PbV3O8 (Cmmm)

This crystal was built from PbSn3O8 (Cmmm; itself made from SnO2 by substitution) by replacing Sn by V.

How was it computed?
We optimised the atoms and lattice with plane-wave PBEsol in our DFT code, keeping the symmetry. We then ran PBE+U (VASP; U = 4.2 eV on Ti d, U = 3.25 eV on V d) on the result. For comparison we relaxed it with the machine-learned potential MACE-MPA-0.

Computing times, on virtual CPUs of a shared Intel Xeon (Granite Rapids) server
Method | k-points | One run
PBEsol (our DFT code) | 6×6×5 | 84 s on 2 CPUs
PBE+U (VASP) | 6×6×5 | not given
HSE06 (our DFT code) | 4×4×3 | 5 min on 4 CPUs
MACE-MPA-0 | n/a | under 1 s on 1 CPU
One run is the wall time to compute the 12-atom cell from scratch, at fixed geometry with those k-points, plus any analysis of its bands, orbitals and charges, which differs between methods.

PBEsol often misses the gap of magnetic compounds like this one. The spins were started parallel, and another order may lie lower.

Where are the atoms?
The crystal is orthorhombic (Cmmm). Its primitive cell in JSON:
{"lattice_angstrom": [[3.306, -3.2213, 0.0], [3.306, 3.2213, 0.0], [0.0, 0.0, 6.09]], "species": ["O", "O", "O", "O", "O", "O", "O", "O", "V", "V", "V", "Pb"], "fractional": [[0.1676, 0.1676, 0.0], [0.8324, 0.8324, 0.0], [0.7099, 0.2901, 0.709], [0.2901, 0.7099, 0.709], [0.2006, 0.2006, 0.5], [0.7994, 0.7994, 0.5], [0.7099, 0.2901, 0.291], [0.2901, 0.7099, 0.291], [0.0, 0.0, 0.7337], [0.5, 0.5, 0.5], [0.0, 0.0, 0.2663], [0.5, 0.5, 0.0]]}

What is known of its stability?
At 0 K, PBEsol finds it unstable, with imaginary vibration at the zone centre (down to 137i cm⁻¹).

What does the calculation predict?
Property | Method and value
Formation energy (eV/atom) | PBEsol gives −2.011
Spin moment per atom (μB) | PBEsol gives 0.18, PBE+U gives 0.24
Volume per atom (Å³) | PBEsol gives 10.81, MACE-MPA-0 gives 11.28
Bulk modulus (GPa) | MACE-MPA-0 gives 190

It has no band gap in PBEsol, and the states at the Fermi level are mainly V d.